Relaxed structures: La2Pt3AgGe4

One point defect at a time was put into La2Pt3AgGe4: Ge vacancy (site 2 of 3); Pt vacancy (4-fold site); Ge-on-Pt antisite (5-fold site). The perfect cell has 30 atoms. Its lattice was held, and the atoms relaxed.

La2Pt3AgGe4 (P-4m2), relaxed in r2SCAN:
{"group": "P-4m2", "cell": {"a": 4.416, "c": 10.147}, "sites": [["Ag", "1b", 0.5, 0.5, 0], ["Ge", "1c", 0.5, 0.5, 0.5], ["Ge", "1d", 0, 0, 0.5], ["Ge", "2g", 0, 0.5, 0.1363], ["La", "2g", 0, 0.5, 0.7462], ["Pt", "1a", 0, 0, 0], ["Pt", "2g", 0, 0.5, 0.3821]]}

La2Pt3AgGe4 (P-4m2), relaxed in PBEsol:
{"group": "P-4m2", "cell": {"a": 4.379, "c": 10.081}, "sites": [["Ag", "1b", 0.5, 0.5, 0], ["Ge", "1c", 0.5, 0.5, 0.5], ["Ge", "1d", 0, 0, 0.5], ["Ge", "2g", 0, 0.5, 0.1357], ["La", "2g", 0, 0.5, 0.746], ["Pt", "1a", 0, 0, 0], ["Pt", "2g", 0, 0.5, 0.3803]]}

A neutral Ge vacancy (site 2 of 3) in La2Pt3AgGe4 (P-4m2), 30-atom cell, relaxed in r2SCAN:
{"group": "C222", "cell": {"a": 6.245, "b": 18.736, "c": 10.147}, "sites": [["Ag", "2b", 0, 0.5, 0], ["Ag", "4g", 0, 0.1662, 0], ["Ge", "2c", 0, 0.5, 0.5], ["Ge", "4h", 0, 0.1624, 0.5], ["Ge", "4h", 0, 0.3307, 0.5], ["Ge", "4k", 0.25, 0.25, 0.1352], ["Ge", "8l", 0.2465, 0.0825, 0.8632], ["La", "4k", 0.25, 0.25, 0.7471], ["La", "8l", 0.2484, 0.0826, 0.2598], ["Pt", "2a", 0, 0, 0], ["Pt", "4g", 0, 0.3372, 0], ["Pt", "4k", 0.25, 0.25, 0.3809], ["Pt", "8l", 0.2457, 0.4169, 0.62]]}

A neutral Ge vacancy (site 2 of 3) in La2Pt3AgGe4 (P-4m2), 30-atom cell, relaxed in PBEsol:
{"group": "C222", "cell": {"a": 6.193, "b": 18.577, "c": 10.081}, "sites": [["Ag", "2b", 0, 0.5, 0], ["Ag", "4g", 0, 0.1658, 0], ["Ge", "2c", 0, 0.5, 0.5], ["Ge", "4h", 0, 0.1632, 0.5], ["Ge", "4h", 0, 0.3319, 0.5], ["Ge", "4k", 0.25, 0.25, 0.1344], ["Ge", "8l", 0.247, 0.0825, 0.8628], ["La", "4k", 0.25, 0.25, 0.7463], ["La", "8l", 0.2492, 0.0826, 0.2598], ["Pt", "2a", 0, 0, 0], ["Pt", "4g", 0, 0.3369, 0], ["Pt", "4k", 0.25, 0.25, 0.3797], ["Pt", "8l", 0.2498, 0.0819, 0.6193]]}

A neutral Pt vacancy (4-fold site) in La2Pt3AgGe4 (P-4m2), 30-atom cell, relaxed in r2SCAN:
{"group": "C222", "cell": {"a": 6.245, "b": 18.736, "c": 10.147}, "sites": [["Ag", "2b", 0, 0.5, 0], ["Ag", "4g", 0, 0.1621, 0], ["Ge", "2c", 0, 0.5, 0.5], ["Ge", "2d", 0, 0, 0.5], ["Ge", "4h", 0, 0.1668, 0.5], ["Ge", "4h", 0, 0.3338, 0.5], ["Ge", "4k", 0.25, 0.25, 0.1362], ["Ge", "8l", 0.2309, 0.4115, 0.8622], ["La", "4k", 0.25, 0.25, 0.7465], ["La", "8l", 0.2488, 0.0829, 0.2532], ["Pt", "4g", 0, 0.3281, 0], ["Pt", "4k", 0.25, 0.25, 0.3816], ["Pt", "8l", 0.2492, 0.0828, 0.6183]]}

A neutral Pt vacancy (4-fold site) in La2Pt3AgGe4 (P-4m2), 30-atom cell, relaxed in PBEsol:
{"group": "C222", "cell": {"a": 6.193, "b": 18.577, "c": 10.081}, "sites": [["Ag", "2b", 0, 0.5, 0], ["Ag", "4g", 0, 0.1636, 0], ["Ge", "2c", 0, 0.5, 0.5], ["Ge", "2d", 0, 0, 0.5], ["Ge", "4h", 0, 0.1665, 0.5], ["Ge", "4h", 0, 0.3342, 0.5], ["Ge", "4k", 0.25, 0.25, 0.1366], ["Ge", "8l", 0.2345, 0.4123, 0.8646], ["La", "4k", 0.25, 0.25, 0.7458], ["La", "8l", 0.2498, 0.4167, 0.2536], ["Pt", "4g", 0, 0.3284, 0], ["Pt", "4k", 0.25, 0.25, 0.3808], ["Pt", "8l", 0.2488, 0.0826, 0.6209]]}

A neutral Ge-on-Pt antisite (5-fold site) in La2Pt3AgGe4 (P-4m2), 30-atom cell, relaxed in r2SCAN:
30
Lattice="-4.4162 -4.4162 0 -8.8325 4.4162 0 0 0 -10.1471" pbc="T T T"
Pt -4.406 -4.363 -10.145
Ag -2.278 -2.222 -10.145
Pt -8.843 -0.053 -10.145
Ag -6.555 2.222 -10.145
Ge -6.63 0.005 -8.772
Ge -2.202 -0.005 -8.772
Ge -11.041 0 -8.734
La -4.437 -2.191 -7.602
La -8.832 2.208 -7.623
La -4.395 2.191 -7.602
Pt -6.648 0.017 -6.273
Pt -2.184 -0.017 -6.273
Pt -11.041 0 -6.234
Ge -4.421 -4.361 -5.091
Ge -6.624 -2.208 -5.111
Ge -2.267 -2.202 -5.103
Ge -8.827 -0.055 -5.091
Ge -4.416 0 -5.116
Ge -6.566 2.202 -5.103
Pt -4.444 -2.177 -3.872
Pt -4.389 2.177 -3.872
Ge -8.832 2.208 -3.713
La -11.041 0 -2.601
La -6.636 0.014 -2.596
La -2.197 -0.014 -2.596
Ge -4.447 -2.188 -1.396
Ge -4.385 2.188 -1.396
Ge -8.832 2.208 -1.212
Ag -6.624 -2.208 -0.003
Pt -4.416 0 -0.017

A neutral Ge-on-Pt antisite (5-fold site) in La2Pt3AgGe4 (P-4m2), 30-atom cell, relaxed in PBEsol:
30
Lattice="-4.3788 -4.3788 0 -8.7573 4.3785 0 0 0 -10.0813" pbc="T T T"
Pt -4.37 -4.32 -10.079
Pt -8.766 -0.059 -10.079
Ge -10.947 0 -8.688
Ge -6.572 0.004 -8.722
Ge -2.186 -0.005 -8.722
La -8.757 2.189 -7.578
La -4.398 -2.174 -7.545
La -4.359 2.173 -7.545
Pt -10.947 0 -6.215
Pt -6.593 0.019 -6.249
Pt -2.164 -0.019 -6.249
Ge -4.382 -4.336 -5.055
Ge -6.568 -2.19 -5.079
Ge -2.234 -2.185 -5.067
Ge -8.754 -0.043 -5.055
Ge -4.379 0 -5.086
Ge -6.523 2.185 -5.067
Pt -4.401 -2.162 -3.838
Pt -4.356 2.162 -3.838
Ge -8.757 2.189 -3.662
La -10.947 0 -2.581
La -6.582 0.015 -2.582
La -2.175 -0.015 -2.582
Ge -4.414 -2.166 -1.386
Ge -4.343 2.166 -1.386
Ge -8.757 2.189 -1.183
Ag -6.568 -2.19 -0.001
Ag -2.264 -2.201 0
Pt -4.379 0 -0.015
Ag -6.494 2.201 0
